Monoclinic HfZrTi2S8 from first principles

This crystal was built from ZrTiO4 (Pban; itself made from ZrO2 by substitution) by replacing O by S, then relaxing it anew from a structure of space group P21212, then replacing 50% of the Zr by Hf in an ordered pattern.

PBE: plane-wave DFT (our DFT code), gave the structure
HSEsol: hybrid DFT (VASP), at the PBE geometry
SevenNet-l3i5: machine-learned potential, relaxed for itself

Computing times, on virtual CPUs of a shared Intel Xeon (Granite Rapids) server
Method | k-points | One run
PBE (our DFT code) | 5×4×4 | 2.2 min on 1 CPU
GLLB-SC (GPAW) | 5×4×4 | not given
HSEsol (VASP) | 3×3×2 | not given
SevenNet-l3i5 | n/a | under 1 s on 1 CPU
One run is the wall time to compute the 12-atom cell from scratch, at fixed geometry with those k-points, plus any analysis of its bands, orbitals and charges, which differs between methods.

The formation energy's elemental references include the S8 molecule.

The crystal is monoclinic (P2). Its primitive cell in fractional coordinates:
a, b, c = 5.635, 6.219, 7.19 Å; α, β, γ = 90°, 90°, 89.98°
S 0.7436 0.1866 0.8819
S 0.7567 0.6851 0.1194
S 0.2433 0.3149 0.1194
S 0.2564 0.8134 0.8819
S 0.2527 0.3368 0.6335
S 0.2459 0.8338 0.3647
S 0.7541 0.1662 0.3647
S 0.7473 0.6632 0.6335
Ti 0 0 0.1412
Ti 0.5 0.5 0.8592
Hf 0 0.5 0.3575
Zr 0.5 0 0.6432

At 0 K, PBE finds no imaginary vibration at the zone centre.

Property | Method and value
Band gap (eV) | PBE gives 0.57, HSEsol gives 1.23
Formation energy (eV/atom) | PBE gives −1.313, SevenNet-l3i5 gives −1.289
Volume per atom (Å³) | PBE gives 21.00, SevenNet-l3i5 gives 20.78
Bulk modulus (GPa) | PBE gives 57, SevenNet-l3i5 gives 76
Harmonic-mean hole mass (m_e) | PBE gives 0.25

In PBE the gap is direct; the valence edge is mainly S p; the conduction edge is mainly Ti d. The tight-binding model GFN1-xTB disagrees on the band gap, giving 0.18 eV. Local-orbital WC in the program SIESTA disagrees on the band gap, giving 0.20 eV.